Orthorhombic Mn4FePt3 from first principles

Mn4FePt3 was built from Mn4FeNi3 (P2/m; itself made from NiMn by substitution) by replacing Ni by Pt.

How was it computed?
PBEsol: plane-wave DFT (VASP), gave the structure
SevenNet-l3i5: machine-learned potential, relaxed for itself
r2SCAN: meta-GGA DFT (VASP), at the PBEsol geometry

Computing times, on virtual CPUs of a shared AMD EPYC server
Method | k-points | One run
PBEsol (VASP) | 9×12×5 | not given
r2SCAN (VASP) | 9×12×5 | not given
SevenNet-l3i5 | n/a | under 1 s on 1 CPU
PBEsol+DMFT (w2dynamics) | 12×8×4 | 12 min on 16 CPUs
One run is the wall time to compute the 8-atom cell from scratch, at fixed geometry with those k-points, plus any analysis of its bands, orbitals and charges, which differs between methods. DMFT's k-points and times are for primitive cells, which can have fewer atoms, and one run covers its bands and all the iterations of its loop.

The formation energy's elemental references include antiferromagnetic fcc Mn. The density of states is a broadened average over interpolated bands, and can be 20% or more from the value at the Fermi level itself. Bulk Mn4FePt3 was computed with parallel spins. At its relaxed geometry under PBEsol, one antiparallel start ends within 15 meV per magnetic atom, so the true order is left open.

Where are the atoms?
Orthorhombic, Pmmm (No. 47), with a = 3.224 Å, b = 4.116 Å, c = 8.172 Å
Mn 2q (0, 0, 0.265), 1g (0, 1/2, 1/2), 1e (0, 1/2, 0)
Fe 1d (1/2, 0, 1/2)
Pt 2t (1/2, 1/2, 0.253), 1b (1/2, 0, 0)

What does the calculation predict?
Formation energy (eV/atom): PBEsol gives −0.103, SevenNet-l3i5 gives −0.266
Spin moment per atom (μB): PBEsol gives 2.08, r2SCAN gives 2.43
Volume per atom (Å³): PBEsol gives 13.56, SevenNet-l3i5 gives 14.35
Bulk modulus (GPa): SevenNet-l3i5 gives 174
Density of states at E_F (states/eV per atom): PBEsol gives 0.79, r2SCAN gives 0.32

It has no band gap in PBEsol, and the states at the Fermi level are mainly Mn d, Fe d and Pt d. Dynamical mean-field theory (PBEsol+DMFT in w2dynamics; U = 6.6 eV and J = 0.82 eV on Fe d; U = 6 eV and J = 0.76 eV on Mn d) describes the paramagnet at 600 K. Such results depend on U and J. The paramagnet is a bad metal, in which d electrons of Mn scatter too strongly to form quasiparticles, so it has no mass enhancement. It has unscreened d moments of up to 3.8 μB.

What is known of its stability?
At 0 K, SevenNet-l3i5 finds it unstable, with imaginary vibration at the zone centre (down to 57i cm⁻¹).